Hexagonal LuScH2Br4 from first principles

This crystal was built from LuHBr2 (P63/mmc) by making a 1 + 1 superlattice of Lu and Sc (0001) planes (on the ordered crystal's own axes).

Method
We optimised the atoms and lattice with plane-wave r2SCAN+D3(BJ) in VASP, keeping the symmetry. We then ran the hybrid HSE06+D3(BJ) (VASP) on the result. For comparison we relaxed it with rev-vdW-DF2 (VASP).

Computing times, on virtual CPUs of a shared Intel Xeon server
Method | k-points | One run
r2SCAN+D3(BJ) (VASP) | 9×9×2 | not given
r2SCAN+D3(BJ) (GPAW) | 9×9×2 | 6.1 min on 8 CPUs
rev-vdW-DF2 (VASP) | 9×9×2 | not given
MS0 (VASP) | 9×9×2 | not given
TASK (GPAW) | 9×9×2 | 4.4 min on 2 CPUs
HSEsol (VASP) | 5×5×1 | not given
HSE06+D3(BJ) (VASP) | 5×5×1 | not given
HSE06+BSE (VASP) | 9×9×2 | not given
One run is the wall time to compute the 8-atom cell from scratch, at fixed geometry with those k-points, plus any analysis of its bands, orbitals and charges, which differs between methods. The time of a method with +BSE in its name includes its semilocal bands and screening, but not the run whose gap it borrows.

The formation energy's elemental references include the Br2 molecule.

Structure
The crystal is hexagonal (P-6m2). Its primitive cell in POSCAR format:
LuScH2Br4
1.0
3.6565 0 0
-1.8282 3.1666 0
0 0 13.9127
H Br Sc Lu
2 4 1 1
Direct
0.6667 0.3333 0.25
0.3333 0.6667 0.75
0.6667 0.3333 0.6126
0.3333 0.6667 0.3808
0.3333 0.6667 0.1192
0.6667 0.3333 0.8874
0 0 0.25
0 0 0.75

Properties
Property | Method and value
Band gap (eV) | r2SCAN+D3(BJ) gives 3.03, HSE06+D3(BJ) gives 3.78, rev-vdW-DF2 gives 2.65
Formation energy (eV/atom) | r2SCAN+D3(BJ) gives −1.742, rev-vdW-DF2 gives −1.607
Volume per atom (Å³) | r2SCAN+D3(BJ) gives 20.14, rev-vdW-DF2 gives 20.09
Harmonic-mean hole mass (m_e) | r2SCAN+D3(BJ) gives 1.56, rev-vdW-DF2 gives 1.39

In r2SCAN+D3(BJ) the gap is nearly direct; the valence edge is mainly Br p and H s; the conduction edge is mainly Sc d. The machine-learned potential PET-OMAD-S+D3(BJ) disagrees on the volume per atom, giving 18.52 Å³.

Stability
At 0 K, the machine-learned potential PET-OMAD-S+D3(BJ) finds no imaginary vibration in a supercell of 32 atoms.